Crystal record: Nb3SeO8 (C2/m)

This crystal was derived from SeS2 (C2) by replacing 75% of the Se by Nb in an ordered pattern, then replacing S by O.

Method
We optimised the atoms and lattice with plane-wave r2SCAN+D3(BJ) in our DFT code, keeping the symmetry. For comparison we relaxed it with the hybrid HSE06+D3(BJ) (our DFT code) and rVV10 (our DFT code).

Computing times, on virtual CPUs of a shared AMD EPYC server
Method | k-points | One run
r2SCAN+D3(BJ) (our DFT code) | 7×7×7 | 2.6 min on 1 CPU
rVV10 (our DFT code) | 7×7×7 | 1.9 min on 1 CPU
r2SCAN (our DFT code) | 7×7×7 | 76 s on 1 CPU
MS-PBEl (VASP) | 7×7×7 | not given
HISS (our DFT code) | 7×7×7 | 3.4 min on 8 CPUs
HSE06+D3(BJ) (our DFT code) | 7×7×7 | 1.8 min on 8 CPUs
One run is the wall time to compute the 12-atom cell from scratch, at fixed geometry with those k-points, plus any analysis of its bands, orbitals and charges, which differs between methods.

The cell's proportions changed by 28% as it relaxed. A machine-learned potential finds that this structure, once disturbed, distorts and gains at least 290 meV per atom. HSE06+D3(BJ) (our DFT code): In tests on layered crystals, this functional made a layer's own lattice about 1% too small, and put the layers about 3% too close. HSE06+D3(BJ) tends to make a metal's bands too wide and its moments too large, so a GGA is often nearer to measurement. The density of states is a broadened average over interpolated bands, and can be 20% or more from the value at the Fermi level itself.

Structure
The crystal is monoclinic (C2/m). Its primitive cell in extended XYZ format, in Å:
12
Lattice="-0.0053 3.3468 4.2664 -0.0053 -3.3468 4.2664 5.4537 0 0.0504" pbc="T T T"
O 3.784 -0.122 1.007
O 0.899 -2.117 5.295
O 3.779 -0.764 5.273
O 0.88 1.23 5.033
O 1.664 -0.764 3.31
O 4.564 1.23 3.551
O 1.659 -0.122 7.577
O 4.544 -2.117 3.289
Nb -0.005 2.933 4.266
Nb 2.722 -2.117 4.292
Nb -0.005 -0.472 4.266
Se 2.722 1.23 4.292

Properties
Method | Formation energy (eV/atom) | Volume per atom (Å³) | Density of states within 0.4 eV of E_F (states/eV per atom) | Highest phonon at Γ (cm⁻¹)
r2SCAN+D3(BJ) | −1.931 | 12.98 | 0.57 | 687
HSE06+D3(BJ) | −1.713 | 12.59 | 0.32 | n/a
rVV10 | −1.963 | 13.35 | 0.62 | 637

It has no band gap in r2SCAN+D3(BJ), and the states at the Fermi level are mainly Nb d and Se p. It has none in HISS or HSE06+D3(BJ) either.

Stability
At 0 K, r2SCAN+D3(BJ) finds it unstable, with imaginary vibration at the zone centre (down to 395i cm⁻¹).